Relaxed structures: CO2

In CO2, every O atom was replaced by S, Se or Te. Each began in the structure of CO2, and the atoms and the lattice relaxed within its symmetry.

CO2 (R-3c), relaxed in optPBE-vdW (VASP):
{"group": "R-3c", "cell": {"a": 9.946, "c": 12.278}, "sites": [["C", "6b", 0, 0, 0], ["C", "18e", 0, 0.2517, 0.25], ["O", "12c", 0, 0, 0.0958], ["O", "36f", 0.019, 0.4777, 0.8786]]}

CO2 (R-3c), relaxed in HSE06+D3(BJ) (our DFT code):
{"group": "R-3c", "cell": {"a": 10.137, "c": 12.505}, "sites": [["C", "6b", 0, 0, 0], ["C", "18e", 0, 0.2538, 0.25], ["O", "12c", 0, 0, 0.0923], ["O", "36f", 0.0191, 0.4734, 0.8804]]}

CO2 (R-3c), relaxed in rev-vdW-DF2 (CP2K):
{"group": "R-3c", "cell": {"a": 9.805, "c": 12.108}, "sites": [["C", "6b", 0, 0, 0], ["C", "18e", 0, 0.252, 0.25], ["O", "12c", 0, 0, 0.097], ["O", "36f", 0.0181, 0.4782, 0.8776]]}

CS2 (R-3c), relaxed in HSE06+D3(BJ) (our DFT code):
{"group": "R-3c", "cell": {"a": 11.947, "c": 15.185}, "sites": [["C", "6b", 0, 0, 0], ["C", "18e", 0, 0.2501, 0.25], ["S", "12c", 0, 0, 0.1018], ["S", "36f", 0.0155, 0.4845, 0.8739]]}

CSe2 (R-3c), relaxed in HSE06+D3(BJ) (our DFT code):
{"group": "R-3c", "cell": {"a": 12.249, "c": 15.719}, "sites": [["C", "6b", 0, 0, 0], ["C", "18e", 0, 0.2497, 0.25], ["Se", "12c", 0, 0, 0.1071], ["Se", "36f", 0.0116, 0.4899, 0.8725]]}

CTe2 (R-3c), relaxed in optPBE-vdW (VASP):
{"group": "R-3c", "cell": {"a": 13.391, "c": 17.263}, "sites": [["C", "6b", 0, 0, 0], ["C", "18e", 0, 0.2508, 0.25], ["Te", "12c", 0, 0, 0.1115], ["Te", "36f", 0.0081, 0.4936, 0.8713]]}

CTe2 (R-3c), relaxed in HSE06+D3(BJ) (our DFT code):
{"group": "R-3c", "cell": {"a": 12.63, "c": 16.156}, "sites": [["C", "6b", 0, 0, 0], ["C", "18e", 0, 0.2511, 0.25], ["Te", "12c", 0, 0, 0.1169], ["Te", "36f", 0.0059, 0.4988, 0.8707]]}

CTe2 (R-3c), relaxed in rev-vdW-DF2 (CP2K):
{"group": "R-3c", "cell": {"a": 13.021, "c": 16.773}, "sites": [["C", "6b", 0, 0, 0], ["C", "18e", 0, 0.2513, 0.25], ["Te", "12c", 0, 0, 0.115], ["Te", "36f", 0.0057, 0.4966, 0.8707]]}
